Computed properties of In2Al3Ga3P6Sb2 (Cm)

In2Al3Ga3P6Sb2 was modelled from InGa3As3Sb (P3m1; itself made from GaAs by substitution) by replacing As by P, then replacing 50% of the Ga by Al in an ordered pattern.

Method
Structure relaxed by r2SCAN in the program VASP. Also run on that structure: the hybrid HSE06 (VASP). Relaxed separately: PBEsol (VASP).

Computing times, on virtual CPUs of a shared Intel Xeon server
Method | k-points | One run
r2SCAN (VASP) | 6×6×6 | 3.5 min on 12 CPUs
PBEsol (VASP) | 6×6×6 | 3.1 min on 8 CPUs
HSE06 (VASP) | 4×4×4 | 50 min on 16 CPUs
One run is the wall time to compute the 16-atom cell from scratch, at fixed geometry with those k-points, plus any analysis of its bands, orbitals and charges, which differs between methods.

Spin-orbit coupling is left out of the properties listed below, though the crystal holds Sb. The formation energy's elemental references include orthorhombic P.

Structure
data_In2Al3Ga3P6Sb2
_symmetry_space_group_name_H-M 'Cm'
_symmetry_Int_Tables_number 8
_cell_length_a 27.679
_cell_length_b 4.053
_cell_length_c 7.008
_cell_angle_alpha 90
_cell_angle_beta 104.67
_cell_angle_gamma 90
loop_
_atom_site_label
_atom_site_fract_x
_atom_site_fract_y
_atom_site_fract_z
Ga1 0.6296 0 0.963
Al1 0.1313 0 0.4651
Ga2 0.4924 0 0.1589
Al2 0.9911 0 0.6577
Al3 0.8758 0 0.2081
Ga3 0.3759 0 0.7099
P1 0.7177 0 0.0507
P2 0.219 0 0.552
P3 0.3487 0 0.0164
P4 0.8489 0 0.5148
P5 0.9648 0 0.2975
P6 0.465 0 0.7983
In1 0.2529 0 0.9208
In2 0.7532 0 0.4185
Sb1 0.0906 0 0.7573
Sb2 0.5912 0 0.259

Properties
Property | r2SCAN | HSE06 | PBEsol
Band gap (eV) | 0.24 | 0.59 | 0.00
Formation energy (eV/atom) | −0.392 | n/a | −0.255
Volume per atom (Å³) | 23.77 | n/a | 23.56

The r2SCAN gap is so narrow that the bands may be crossed or inverted. The tight-binding model GFN1-xTB has no result, as it failed a test of convergence.

Stability
At 0 K, the machine-learned potential PET-OMAD-S finds no imaginary vibration in a supercell of 64 atoms.